Sr2Mn2Zn5F18 (P-1)

The starting structure is that of Ba2Zn7F18 (P-1), with the Zn on one of its sites replaced by Mn, and Ba replaced by Sr.

Method
VASP relaxed the atoms and the lattice in PBE+U, with PBE PAW potentials (F, Mn_pv, Zn, Sr_sv), a 520 eV cutoff, Gaussian smearing of 0.05 eV, U = 3.9 eV on Mn d and 4×4×3 k-points along the computed cell's own vectors. r2SCAN was run once at that geometry, with no U, from the same starting spins. The spins are collinear and spin–orbit coupling is left out, so no moment has an orbital part. An atom's moment is the part within a sphere round it, so the atoms' moments needn't add up to the cell's. In a test, such moments on V to Ni lay typically 0.2 to 0.4 μB from measured ordered moments. In a test, a search of spin orders like the one below ended with antiparallel spins for three in four known antiferromagnets, and with parallel ones for seven in eight ferromagnets.

Computing times, on virtual CPUs of a shared server
Method | k-points | Work | Runs | Total CPU time
PBE+U (VASP) | 4×4×3 | 1 cell of 27 atoms, relaxed | 3 | 4 h
r2SCAN (VASP) | 4×4×3 | 1 cell of 27 atoms, fixed geometry | 1 | 3.2 h
A total includes any relaxation, mostly from another method's geometry, and further runs for band edges, spin states, other properties or references, whose cells and meshes can differ.

The PBE+U formation energy is against the pure elements, each relaxed by the same method but with no U on Mn. It includes the fitted corrections of Wang et al. (2021) that the Materials Project uses: −0.462 eV for each F and −1.668 eV for each Mn. In a test on known compounds, such values lay typically 0.05 eV per atom from measured enthalpies, and over 0.18 in one case of ten. It doesn't show whether the crystal is stable against other compounds.

Structure
The crystal is triclinic (P-1). Its 27-atom cell in POSCAR format:
Sr2Mn2Zn5F18
1.0
6.9685 0.0927 -0.0737
-3.1221 6.7679 0.0342
-0.4723 -0.843 7.6673
F Mn Zn Sr
18 2 5 2
Direct
0.5188 0.517 0.3162
0.4812 0.483 0.6838
0.1034 0.7457 0.9055
0.8966 0.2543 0.0945
0.6993 0.9759 0.5576
0.3007 0.0241 0.4424
0.9533 0.737 0.5756
0.0467 0.263 0.4244
0.9106 0.8626 0.2417
0.0894 0.1374 0.7583
0.701 0.8317 0.8867
0.299 0.1683 0.1133
0.1696 0.6246 0.3199
0.8304 0.3754 0.6801
0.5237 0.9251 0.1873
0.4763 0.0749 0.8127
0.6855 0.4853 0.0017
0.3145 0.5147 0.9983
0.197 0.8589 0.1661
0.803 0.1411 0.8339
0 0 0.5
0.8034 0.6238 0.7822
0.1966 0.3762 0.2178
0.6142 0.7082 0.1272
0.3858 0.2918 0.8728
0.326 0.7405 0.6368
0.674 0.2595 0.3632

Spin moments in μB, in the same order of atoms:
PBE+U: 0.00 0.00 0.02 0.02 0.02 0.02 0.00 0.00 0.02 0.02 0.02 0.02 0.02 0.02 0.02 0.02 0.00 0.00 4.68 4.68 0.00 0.00 0.00 0.00 0.00 0.00 0.00
r2SCAN: 0.00 0.00 0.03 0.03 0.02 0.02 0.00 0.00 0.02 0.02 0.02 0.02 0.03 0.03 0.03 0.03 0.00 0.00 4.62 4.62 0.00 0.00 0.00 0.00 0.00 0.00 0.00

Results
Net spin moment of the 27-atom cell: PBE+U gives 10.00 μB, r2SCAN gives 10.00 μB
Formation energy: PBE+U gives −3.020 eV/atom
Volume: PBE+U gives 13.47 Å³ per atom

In PBE+U the state given has parallel spins, and a gap at the computed k-points. Its spins started with sizes of 5 μB on Mn. The crystal was first relaxed from a start with parallel spins, and one other pattern of signs was then tried at that geometry. The first state is the one given. The other had antiparallel spins that cancel, and lay within 1 meV per atom of Mn of it, above or below. So small a difference leaves the true order open. The relaxation kept the symmetry of the atoms and their starting spins. Any distortions of under 0.02 Å were then averaged out.